Relaxed structures: Ta2WC3

Biaxial strain was applied to Ta2WC3 in the (001) plane. Positive strain is tensile. Indices refer to the conventional cell of the ordered crystal (C2/m). On the cubic axes of the simpler crystal in which Ta and W aren't told apart, (001) is of the type {331}. The atoms and the rest of the lattice relaxed, so that the only stress is the imposed one.

Ta2WC3 (C2/m), -1% biaxial strain in the (001) plane, relaxed in PBEsol:
{"group": "C2/m", "cell": {"a": 13.439, "b": 3.089, "c": 6.262, "beta": 102.7}, "sites": [["C", "4i", 0.0007, 0.5, 0.2504], ["C", "4i", 0.1667, 0, 0.0846], ["C", "4i", 0.1676, 0, 0.5799], ["Ta", "2a", 0, 0, 0], ["Ta", "2c", 0, 0, 0.5], ["Ta", "4i", 0.1673, 0.5, 0.8321], ["W", "4i", 0.1664, 0.5, 0.3319]]}

Ta2WC3 (C2/m), -0.5% biaxial strain in the (001) plane, relaxed in PBEsol:
{"group": "C2/m", "cell": {"a": 13.507, "b": 3.104, "c": 6.241, "beta": 102.89}, "sites": [["C", "4i", 0.0007, 0.5, 0.2504], ["C", "4i", 0.1667, 0, 0.0848], ["C", "4i", 0.1675, 0, 0.5801], ["Ta", "2a", 0, 0, 0], ["Ta", "2c", 0, 0, 0.5], ["Ta", "4i", 0.1673, 0.5, 0.8323], ["W", "4i", 0.1666, 0.5, 0.3323]]}

Ta2WC3 (C2/m), +0.5% biaxial strain in the (001) plane, relaxed in PBEsol:
{"group": "C2/m", "cell": {"a": 13.642, "b": 3.136, "c": 6.204, "beta": 103.28}, "sites": [["C", "4i", 0.0009, 0.5, 0.2504], ["C", "4i", 0.1667, 0, 0.0852], ["C", "4i", 0.1672, 0, 0.5805], ["Ta", "2a", 0, 0, 0], ["Ta", "2c", 0, 0, 0.5], ["Ta", "4i", 0.1674, 0.5, 0.8328], ["W", "4i", 0.1673, 0.5, 0.3334]]}

Ta2WC3 (C2/m), +1% biaxial strain in the (001) plane, relaxed in PBEsol:
{"group": "C2/m", "cell": {"a": 13.71, "b": 3.151, "c": 6.185, "beta": 103.49}, "sites": [["C", "4i", 0.0009, 0.5, 0.2504], ["C", "4i", 0.1669, 0, 0.0856], ["C", "4i", 0.1672, 0, 0.5809], ["Ta", "2a", 0, 0, 0], ["Ta", "2c", 0, 0, 0.5], ["Ta", "4i", 0.1673, 0.5, 0.8327], ["W", "4i", 0.1671, 0.5, 0.334]]}

Ta2WC3 (C2/m), +1% biaxial strain in the (001) plane, other dimensions held, relaxed in PBEsol:
{"group": "C2/m", "cell": {"a": 13.71, "b": 3.151, "c": 6.225, "beta": 103.21}, "sites": [["C", "4i", 0.0008, 0.5, 0.2504], ["C", "4i", 0.1668, 0, 0.0853], ["C", "4i", 0.1673, 0, 0.5806], ["Ta", "2a", 0, 0, 0], ["Ta", "2c", 0, 0, 0.5], ["Ta", "4i", 0.1674, 0.5, 0.8323], ["W", "4i", 0.1669, 0.5, 0.3335]]}
